Computed properties of Rb2Na2MgZn3P4 (Fmm2)

This crystal was derived from KNaMg2P2 (P4mm) by replacing 75% of the Mg by Zn in an ordered pattern, then replacing K by Rb.

The geometry is from r2SCAN (our DFT code, 500 eV cutoff) under symmetry constraints. Single-point runs followed with the hybrid HSE06 (our DFT code). Values from PBEsol (our DFT code) follow a separate relaxation.

Computing times, on virtual CPUs of a shared AMD EPYC server
Method | k-points | One run
r2SCAN (our DFT code) | 4×4×4 | 82 s on 1 CPU
PBEsol (our DFT code) | 4×4×4 | 41 s on 1 CPU
r2SCAN+D4 (our DFT code) | 4×4×4 | 29 s on 1 CPU
TASK (VASP) | 4×4×4 | not given
HSE06 (our DFT code) | 3×3×3 | 43 s on 2 CPUs
r2SCAN50 (our DFT code) | 3×3×3 | 86 s on 2 CPUs
One run is the wall time to compute the 12-atom cell from scratch, at fixed geometry with those k-points, plus any analysis of its bands, orbitals and charges, which differs between methods.

The formation energy's elemental references include orthorhombic P.

The crystal is orthorhombic (Fmm2). Its primitive cell in POSCAR format:
Rb2Na2MgZn3P4
1.0
4.1403 4.1793 0
-4.1403 4.1793 0
0 -4.1793 8.1185
Na Zn Mg P Rb
2 3 1 4 2
Direct
0.179 0.679 0.3426
0.6635 0.1635 0.3426
0.0605 0.0605 0.6211
0.5605 0.5605 0.6211
0.5613 0.0613 0.6225
0.0592 0.5592 0.6183
0.2214 0.2133 0.4347
0.7133 0.7214 0.4347
0.3994 0.8994 0.7878
0.8884 0.3884 0.7878
0.9955 0.9985 0.994
0.4985 0.4955 0.994

At 0 K, r2SCAN finds no imaginary vibration at the zone centre.

Property | r2SCAN | HSE06 | PBEsol
Band gap (eV) | 1.04 | 1.34 | 0.64
Formation energy (eV/atom) | −0.561 | n/a | −0.441
Volume per atom (Å³) | 23.41 | n/a | 22.74
Bulk modulus (GPa) | n/a | n/a | 28

In r2SCAN the gap is nearly direct in this ordered cell; the valence edge is mainly P p; the conduction edge is mainly P s, Rb s and Na s. r2SCAN50 typically makes a semiconductor's gap 2.2 eV too wide. The hybrid r2SCAN50 in our DFT code disagrees on the band gap, giving 3.38 eV. TASK in the program VASP disagrees on the band gap, giving 1.97 eV. Local-orbital PBEsol in the program CP2K has no result, as its relaxation didn't settle in 14 steps.